Relaxed structures: Ag2CuSn

In Ag2CuSn, one Sn atom in 8 was replaced by Ga or In. All runs used one cell of 32 atoms, in which the atoms and the lattice relaxed.

Ga substituting for Sn in Ag2CuSn (Pmn21), 1 in 8, relaxed in PBEsol:
32
Lattice="4.5886 4.9662 5.8036 -4.5886 4.9756 -5.8116 -4.5886 4.9662 5.8036" pbc="T T T"
Ag -4.589 5.782 -4.376
Sn -2.295 6.57 -2.897
Cu -4.589 5.808 -1.453
Ag -2.234 4.185 -1.38
Ga 0 3.321 -0.001
Ag -2.309 6.605 -0.002
Sn -4.589 8.328 -0.013
Sn 0 8.341 -0.002
Ag 0 5.665 1.342
Cu -2.256 4.097 1.414
Cu -6.882 9.104 1.446
Cu -2.295 9.104 1.446
Ag -4.589 10.702 1.449
Ag -4.589 5.737 1.478
Ag 0 3.342 2.842
Sn -2.266 6.594 2.886
Sn 2.266 6.594 2.886
Ag -4.589 8.314 2.949
Ag 0 8.361 2.911
Sn -2.294 11.536 2.906
Ag -2.29 4.21 4.343
Ag 2.29 4.21 4.343
Cu 0 5.81 4.32
Cu -4.589 5.881 4.363
Ag -2.354 9.151 4.423
Cu -4.589 10.753 4.358
Ag -2.333 6.612 5.802
Ag 2.333 6.612 5.802
Sn 0 8.313 5.806
Ag -2.28 11.571 5.801
Cu -2.332 9.064 7.218
Ag 0 8.319 8.711

In substituting for Sn in Ag2CuSn (Pmn21), 1 in 8, relaxed in PBEsol:
32
Lattice="4.6002 4.9914 5.8345 -4.6002 4.9858 -5.8298 -4.6002 4.9914 5.8345" pbc="T T T"
Ag -4.6 5.769 -4.372
Sn -2.302 6.613 -2.914
Cu -4.6 5.832 -1.462
Ag -2.292 4.214 -1.438
In 0 3.347 0.004
Ag -2.304 6.606 0.004
Sn -4.6 8.352 0.004
Sn 0 8.358 0.006
Cu -2.301 4.14 1.45
Ag 0 5.75 1.443
Ag -4.6 5.765 1.473
Cu -6.901 9.131 1.459
Cu -2.3 9.131 1.459
Ag -4.6 10.745 1.474
Ag 0 3.371 2.897
Sn -2.296 6.622 2.921
Sn 2.296 6.622 2.921
Ag -4.6 8.359 2.942
Ag 0 8.369 2.921
Sn -2.298 11.604 2.921
Ag -2.297 4.218 4.376
Ag 2.297 4.218 4.376
Cu -4.6 5.845 4.376
Cu 0 5.837 4.358
Ag -2.309 9.205 4.397
Cu -4.6 10.825 4.375
Ag -2.302 6.611 5.834
Ag 2.302 6.611 5.834
Sn 0 8.355 5.84
Ag -2.297 11.597 5.839
Cu -2.299 9.131 7.284
Ag 0 8.366 8.756
